Orthorhombic BaMnPbAs from first principles

This crystal was derived from BaMnPbBi (Imm2; itself made from BaMnBi2 by substitution) by replacing Bi by As.

The geometry is from PBE (420 eV cutoff) under symmetry constraints. Single-point runs followed with r2SCAN. Values from the machine-learned potential MACE-MPA-0 follow a separate relaxation.

Computing times, on virtual CPUs of a shared Intel Xeon (Granite Rapids) server
Method | k-points | One run
PBE | 9×9×9 | 1.9 min on 8 CPUs
r2SCAN | 9×9×9 | 5.3 min on 4 CPUs
MACE-MPA-0 | n/a | under 1 s on 1 CPU
One run is the wall time to compute the 8-atom cell from scratch, at fixed geometry with those k-points, plus any analysis of its bands, orbitals and charges, which differs between methods.

A machine-learned potential finds that this structure, once disturbed, distorts and gains at least 26 meV per atom. The density of states is a broadened average over interpolated bands, and can be 20% or more from the value at the Fermi level itself. The formation energy's elemental references include antiferromagnetic fcc Mn. Bulk BaMnPbAs was computed with one antiparallel order, which can lower its symmetry. At its relaxed geometry under PBE, the parallel order ends about 295 meV per magnetic atom higher, and no other order was tried.

The crystal is orthorhombic (Imm2). Its primitive cell in fractional coordinates:
a, b, c = 13.073, 13.073, 13.073 Å; α, β, γ = 161.84°, 160.76°, 26.57°
Mn 0.2388 0.7388 0.5
Mn 0.7439 0.2439 0.5
Ba 0.8873 0.8873 0
Ba 0.1201 0.1201 0
Pb 0.4949 0.9949 0.5
Pb 0.3139 0.3139 0
As 0.0154 0.5154 0.5
As 0.6858 0.6858 0

Formation energy (eV/atom): PBE gives −0.364, MACE-MPA-0 gives −0.312
Volume per atom (Å³): PBE gives 28.66, MACE-MPA-0 gives 29.20
Density of states at E_F (states/eV per atom): PBE gives 0.53, r2SCAN gives 0.37

It has no band gap in PBE.

At 0 K, MACE-MPA-0 finds a vibration that is very soft or unstable.